Computed properties of Au3Sn2Pb (R32)

This crystal was derived from IrSn (P63/mmc) by replacing 33.3% of the Sn by Pb in an ordered pattern, then replacing Ir by Au.

The DFT code relaxed the cell in r2SCAN, with the DFT code's soft PAW datasets, plane waves to 500 eV, Gaussian smearing of 0.1 eV. A copy was also relaxed with PBEsol, the machine-learned potential PET-OMat-S and the hybrid HSE12.

Computing times, on virtual CPUs of a shared AMD EPYC server
Method | k-points | One run
r2SCAN | 5×5×5 | 1.8 min on 1 CPU
PBEsol | 5×5×5 | 69 s on 1 CPU
r2SCAN+rVV10 | 5×5×5 | 83 s on 1 CPU
HSE06 | 5×5×5 | 1.7 min on 8 CPUs
HSE12 | 5×5×5 | 1.8 min on 8 CPUs
PET-OMat-S | n/a | under 1 s on 1 CPU
One run is the wall time to compute the 12-atom cell from scratch, at fixed geometry with those k-points, plus any analysis of its bands, orbitals and charges, which differs between methods.

HSE12 tends to make a metal's bands too wide and its moments too large, so a GGA is often nearer to measurement. HSE12 is a refit of the screened hybrid HSE06, with more exact exchange. The density of states is a broadened average over interpolated bands, and can be 20% or more from the value at the Fermi level itself.

Property | Method and value
Formation energy (eV/atom) | r2SCAN gives −0.120, PBEsol gives −0.159, PET-OMat-S gives −0.169
Volume per atom (Å³) | r2SCAN gives 23.86, PBEsol gives 23.32, PET-OMat-S gives 24.75, HSE12 gives 23.73
Bulk modulus (GPa) | PBEsol gives 85, PET-OMat-S gives 67
Density of states within 0.4 eV of E_F (states/eV per atom) | r2SCAN gives 0.34, PBEsol gives 0.36, HSE12 gives 0.30
Highest phonon at Γ (cm⁻¹) | r2SCAN gives 147, PBEsol gives 155, PET-OMat-S gives 147

It has no band gap in r2SCAN. It has none in HSE06 or HSE12 either.

At 0 K, r2SCAN finds no imaginary vibration at the zone centre.

data_Au3Sn2Pb
_symmetry_space_group_name_H-M 'R32'
_symmetry_Int_Tables_number 155
_cell_length_a 7.661
_cell_length_b 7.661
_cell_length_c 16.901
_cell_angle_alpha 90
_cell_angle_beta 90
_cell_angle_gamma 120
loop_
_atom_site_label
_atom_site_fract_x
_atom_site_fract_y
_atom_site_fract_z
Sn1 0 0 0
Pb1 0 0 0.3332
Sn2 0 0.3281 0.5
Au1 0.3225 0.3208 0.0844